Magnetic moments of CaCr3Ti4O12 (Im-3)

The starting structure is that of CaCu3Mn4O12 (Im-3), with Cu replaced by Cr, and Mn replaced by Ti.

Method
VASP relaxed the atoms and the lattice in PBE+U, with PBE PAW potentials (O, Ca_pv, Ti_pv, Cr_pv), a 520 eV cutoff, Gaussian smearing of 0.05 eV, U = 3.7 eV on Cr d and 4×4×4 k-points along the computed cell's own vectors. r2SCAN was run once at that geometry, with no U, from the same starting spins. Its potential for Cr has the 3p shell in the core. The spins are collinear and spin–orbit coupling is left out, so no moment has an orbital part. An atom's moment is the part within a sphere round it, so the atoms' moments needn't add up to the cell's. In a test, such moments on V to Ni lay typically 0.2 to 0.4 μB from measured ordered moments. In a test, a search of spin orders like the one below ended with antiparallel spins for three in four known antiferromagnets, and with parallel ones for seven in eight ferromagnets.

Computing times, on virtual CPUs of a shared Intel Xeon server
Method | k-points | Work | Runs | Total CPU time
PBE+U (VASP) | 4×4×4 | 1 cell of 20 atoms, relaxed | 3 | 19 min
r2SCAN (VASP) | 4×4×4 | 1 cell of 20 atoms, fixed geometry | 1 | 11 min
A total includes any relaxation, mostly from another method's geometry, and further runs for band edges, spin states, other properties or references, whose cells and meshes can differ.

The PBE+U formation energy is against the pure elements, each relaxed by the same method but with no U on Cr. It includes the fitted corrections of Wang et al. (2021) that the Materials Project uses: −0.687 eV for each O and −1.999 eV for each Cr. In a test on known compounds, such values lay typically 0.05 eV per atom from measured enthalpies, and over 0.18 in one case of ten. It doesn't show whether the crystal is stable against other compounds.

Results
Property | Method and value
Net spin moment of the 20-atom cell | PBE+U gives 12.00 μB, r2SCAN gives 12.00 μB
Formation energy | PBE+U gives −3.051 eV/atom
Volume | PBE+U gives 10.78 Å³ per atom

In PBE+U the state given has parallel spins, and a gap at the computed k-points. Its spins started with sizes of 0.6 μB on Ti and 4 μB on Cr. The crystal was first relaxed from a start with parallel spins, and one other pattern of signs was then tried at that geometry. The first state is the one given. The other had antiparallel spins that don't cancel, with a net moment of 4.00 μB for this cell, and lay within 1 meV per atom of Cr of it, above or below. So small a difference leaves the true order open. The relaxation kept the symmetry of the atoms and their starting spins. Any distortions of under 0.02 Å were then averaged out.

Structure
The crystal is cubic, Im-3 (No. 204), with a = 7.554 Å. These and the sites are of the conventional cell, and the computed one has 20 atoms.

Element | Site | Position | Spin moment in PBE+U (μB) | Spin moment in r2SCAN (μB)
O | 24g | 0, 0.1860, 0.2969 | 0.00 | 0.01
Ca | 2a | 0, 0, 0 | 0.02 | 0.03
Ti | 8c | 1/4, 1/4, 1/4 | 0.03 | 0.06
Cr | 6b | 0, 0, 1/2 | 3.72 | 3.68